Trigonal SrCaMgH6 from first principles

This crystal was modelled from Sr2MgH6 (P-3m1) by making a 2 + 2 superlattice of Sr and Ca (0001) planes.

HSE06: hybrid DFT (VASP), gave the structure
r2SCAN: meta-GGA DFT (VASP), relaxed for itself

Computing times, on virtual CPUs of a shared Intel Xeon server
Method | k-points | One run
HSE06 (VASP) | 3×3×2 | not given
r2SCAN (VASP) | 5×5×3 | not given
LMBJ (VASP) | 5×5×3 | not given
rSCAN (GPAW) | 5×5×3 | 7.2 min on 4 CPUs
DD-RSH-CAM (VASP) | 3×3×2 | not given
One run is the wall time to compute the 18-atom cell from scratch, at fixed geometry with those k-points, plus any analysis of its bands, orbitals and charges, which differs between methods. One run of DD-RSH-CAM (VASP) leaves out the run for its permittivity. Semilocal runs correct the energies, forces and stresses of HSE06 (VASP) for a coarse k-mesh, and a single run's time leaves them out.

A machine-learned potential finds that this structure, once disturbed, distorts and gains at least 19 meV per atom. The HSE06 k-mesh is coarse, which can put its gap about 0.05 eV off.

The crystal is trigonal (P-3m1). Its primitive cell in POSCAR format:
SrCaMgH6
1.0
5.3757 0 0
-2.6879 4.6555 0
0 0 8.0629
H Mg Ca Sr
12 2 2 2
Direct
0.1814 0.8186 0.3708
0.1785 0.8215 0.891
0.8186 0.1814 0.1292
0.8215 0.1785 0.609
0.1814 0.3628 0.3708
0.1785 0.357 0.891
0.8186 0.6372 0.1292
0.8215 0.643 0.609
0.6372 0.8186 0.3708
0.643 0.8215 0.891
0.3628 0.1814 0.1292
0.357 0.1785 0.609
0 0 0.0142
0 0 0.4858
0.3333 0.6667 0.1355
0.6667 0.3333 0.3645
0.3333 0.6667 0.6265
0.6667 0.3333 0.8735

Property | Method and value
Band gap (eV) | HSE06 gives 3.33, r2SCAN gives 2.89
Formation energy (eV/atom) | HSE06 gives −0.456, r2SCAN gives −0.515
Volume per atom (Å³) | HSE06 gives 11.21, r2SCAN gives 11.20
Harmonic-mean electron mass (m_e) | r2SCAN gives 0.493

In HSE06 the gap is indirect; the valence edge is mainly H s. Local-orbital LDA in the program SIESTA disagrees on the formation energy, giving −0.665 eV/atom. LMBJ in the program VASP disagrees on the harmonic-mean electron mass, giving 0.629 m_e.

At 0 K, PBEsol in the program VASP finds it unstable, with imaginary vibration at the zone centre (down to 429i cm⁻¹).